Relaxed structures: Nb3Mo13

One point defect at a time was put into Nb3Mo13: Mo vacancy (site 5 of 7); C interstitial. The perfect cell has 32 atoms. Its lattice was held, and the atoms relaxed.

A neutral Mo vacancy (site 5 of 7) in Nb3Mo13 (Amm2), 32-atom cell, relaxed in r2SCAN:
31
Lattice="0 6.3522 0 0 0 -8.9768 -8.9898 0 0" pbc="T T T"
Mo -6.731 1.589 -8.963
Mo -2.259 1.589 -8.963
Mo -4.495 3.173 -8.965
Nb 0 6.267 -8.906
Mo -6.712 0.018 -6.733
Mo -2.278 0.018 -6.733
Mo 0 1.52 -6.727
Mo -4.495 1.575 -6.734
Nb -6.804 3.232 -6.742
Nb -2.186 3.232 -6.742
Mo -4.495 4.768 -6.732
Mo -4.495 0.012 -4.476
Mo -6.727 1.598 -4.501
Mo -2.263 1.598 -4.501
Mo -4.495 3.18 -4.512
Nb 0 3.193 -4.501
Mo -6.729 4.793 -4.495
Mo -2.261 4.793 -4.495
Mo 0 6.328 -4.518
Mo -6.725 3.169 -2.256
Mo -2.265 3.169 -2.256
Mo -4.495 4.748 -2.25
Nb -6.749 0 -2.238
Nb -2.241 0 -2.238
Mo -4.495 1.602 -2.244
Mo 0 1.598 -2.242
Mo 0 4.743 -2.241
Mo -4.495 0.006 -0.013
Mo 0 3.139 -0.033
Mo -6.717 4.75 -0.001
Mo -2.273 4.75 -0.001

A neutral Mo vacancy (site 5 of 7) in Nb3Mo13 (Amm2), 32-atom cell, relaxed in PBEsol:
31
Lattice="0 6.3056 0 0 0 -8.9101 -8.9308 0 0" pbc="T T T"
Mo -6.689 1.577 -8.897
Mo -2.242 1.577 -8.897
Mo -4.465 3.151 -8.903
Nb 0 6.228 -8.841
Mo -6.673 0.014 -6.682
Mo -2.258 0.014 -6.682
Mo 0 1.516 -6.678
Mo -4.465 1.566 -6.684
Nb -6.753 3.204 -6.693
Nb -2.178 3.204 -6.693
Mo -4.465 4.733 -6.683
Mo -6.686 1.585 -4.468
Mo -2.245 1.585 -4.468
Mo -4.465 3.157 -4.473
Nb 0 3.171 -4.469
Mo -6.686 4.755 -4.462
Mo -2.245 4.755 -4.462
Mo 0 6.284 -4.485
Mo -4.465 0.01 -4.445
Nb -6.703 0 -2.222
Nb -2.228 0 -2.222
Mo -4.465 1.589 -2.227
Mo 0 1.584 -2.227
Mo -6.683 3.147 -2.238
Mo -2.248 3.147 -2.238
Mo -4.465 4.715 -2.233
Mo 0 4.711 -2.225
Mo -4.465 0.006 -0.009
Mo 0 3.121 -0.027
Mo -6.677 4.716 0
Mo -2.254 4.716 0

A neutral C interstitial in Nb3Mo13 (Amm2), 32-atom cell, relaxed in r2SCAN:
33
Lattice="0 6.3522 0 0 0 -8.9768 -8.9898 0 0" pbc="T T T"
Mo -6.511 1.565 -8.788
Mo -0.019 1.576 -6.776
Nb -2.274 3.178 -6.785
Mo -4.509 4.781 -6.75
Mo -0.029 4.784 -6.777
Mo -2.275 6.348 -6.782
Mo -4.487 1.574 -6.719
Nb -6.75 3.201 -6.716
Mo -6.749 6.329 -6.713
Mo -2.348 1.575 -4.564
Nb -0.049 3.205 -4.583
Mo -0.055 6.332 -4.58
Mo -6.77 1.583 -4.52
Mo -4.543 3.176 -4.505
Mo -6.757 4.776 -4.515
Mo -2.325 4.769 -4.542
Mo -4.549 6.345 -4.509
Mo -0.269 1.586 -2.516
Nb -6.791 0.019 -2.26
Mo -4.535 1.603 -2.268
Mo -6.787 3.174 -2.261
Mo -2.34 3.191 -2.3
Mo -4.539 4.749 -2.274
Mo -0.067 4.746 -2.312
Nb -2.347 6.319 -2.296
C -7.896 1.652 -1.15
Nb -0.014 0.019 -0.057
Mo -2.301 1.59 -0.05
Mo -0.016 3.175 -0.057
Mo -4.474 3.198 -0.02
Mo -6.723 4.75 -0.004
Mo -2.292 4.754 -0.04
Mo -4.472 6.32 -0.017

A neutral C interstitial in Nb3Mo13 (Amm2), 32-atom cell, relaxed in PBEsol:
33
Lattice="0 6.3056 0 0 0 -8.9101 -8.9308 0 0" pbc="T T T"
Mo -6.461 1.551 -8.715
Mo -4.454 1.563 -6.666
Mo -0.018 1.567 -6.726
Nb -6.705 3.178 -6.666
Nb -2.257 3.155 -6.738
Mo -4.479 4.743 -6.699
Mo -0.028 4.748 -6.728
Mo -6.705 6.281 -6.659
Mo -2.258 6.301 -6.732
Mo -6.729 1.572 -4.487
Mo -2.333 1.564 -4.533
Mo -4.515 3.152 -4.467
Nb -0.049 3.182 -4.549
Mo -6.715 4.74 -4.48
Mo -2.309 4.733 -4.509
Mo -4.522 6.298 -4.475
Mo -0.055 6.284 -4.549
Mo -0.276 1.572 -2.505
Mo -2.327 3.169 -2.282
Mo -4.511 4.716 -2.257
Mo -0.069 4.714 -2.298
Nb -2.334 6.272 -2.281
Nb -6.75 0.024 -2.24
Mo -4.505 1.589 -2.249
Mo -6.749 3.148 -2.237
C -7.844 1.641 -1.142
Nb -0.01 0.023 -0.059
Mo -2.284 1.578 -0.051
Mo -0.011 3.148 -0.064
Mo -4.443 3.177 -0.021
Mo -6.679 4.717 -0.001
Mo -2.274 4.72 -0.04
Mo -4.44 6.273 -0.014
